Relaxed structures: WTaAs3

Films of WTaAs3 were cut with (001) or (100) faces. Each has the bulk's composition, and bare surfaces. Indices refer to the conventional cell of the ordered crystal (C2/m). The in-plane lattice was held at the bulk's, and all atoms relaxed.

WTaAs3 (C2/m), relaxed in PBEsol:
{"group": "C2/m", "cell": {"a": 13.598, "b": 3.267, "c": 9.831, "beta": 125.69}, "sites": [["As", "4i", 0.0815, 0.5, 0.3089], ["As", "4i", 0.1044, 0, 0.6304], ["As", "4i", 0.1241, 0, 0.0385], ["Ta", "4i", 0.2472, 0, 0.3663], ["W", "4i", 0.1534, 0.5, 0.8703]]}

The (001) surface of WTaAs3 (C2/m), 8.0 Å film, relaxed in r2SCAN:
10
Lattice="3.3333 0 0 -1.6667 6.8842 0 0 0 18.9018" pbc="T T F"
As 0 2.22 6.403
Ta 1.667 0.234 6.719
As 1.667 5.228 6.925
W 1.667 2.903 8.359
As 1.667 0.497 9.227
As 0 4.232 9.675
W 0 1.827 10.543
As 1.667 6.385 11.977
Ta 0 4.495 12.183
As 1.667 2.509 12.498

The (001) surface of WTaAs3 (C2/m), 8.0 Å film, relaxed in PBEsol:
10
Lattice="3.2672 0 0 -1.6336 6.799 0 0 0 18.9018" pbc="T T F"
As 0 2.263 6.39
Ta 1.634 0.256 6.68
As 1.634 5.15 6.966
W 1.634 2.869 8.362
As 1.634 0.436 9.193
As 0 4.234 9.709
W 0 1.802 10.54
As 1.634 6.319 11.936
Ta 0 4.415 12.222
As 1.634 2.408 12.511

The (100) surface of WTaAs3 (C2/m), 11.0 Å film, relaxed in r2SCAN:
20
Lattice="9.959 0 0 0 3.3333 0 0 0 22.2449" pbc="T T F"
As 7.472 1.667 6.549
As 4.315 0 6.62
As 0.719 0 7.063
W 2.531 1.667 7.524
Ta 5.56 1.667 8.237
Ta 8.373 0 8.257
W 1.513 0 9.578
As 3.394 1.667 9.857
As 6.394 0 10.03
As 9.47 1.667 9.978
As 1.642 0 12.215
As 8.526 1.667 12.267
As 4.642 1.667 12.388
W 6.523 0 12.667
Ta 9.622 0 13.988
Ta 2.476 1.667 14.007
W 5.506 1.667 14.721
As 7.317 0 15.182
As 3.721 0 15.625
As 0.564 1.667 15.696

The (100) surface of WTaAs3 (C2/m), 11.0 Å film, relaxed in PBEsol:
20
Lattice="9.8306 0 0 0 3.2672 0 0 0 22.2449" pbc="T T F"
As 7.397 1.634 6.45
As 4.354 0 6.586
As 0.707 0 7.055
W 2.566 1.634 7.508
Ta 8.245 0 8.258
Ta 5.557 1.634 8.26
W 1.492 0 9.549
As 3.412 1.634 9.848
As 9.329 1.634 9.97
As 6.322 0 10.094
As 1.611 0 12.151
As 8.434 1.634 12.275
As 4.52 1.634 12.397
W 6.441 0 12.696
Ta 9.518 0 13.987
Ta 2.375 1.634 13.985
W 5.367 1.634 14.737
As 7.226 0 15.19
As 3.579 0 15.659
As 0.535 1.634 15.795
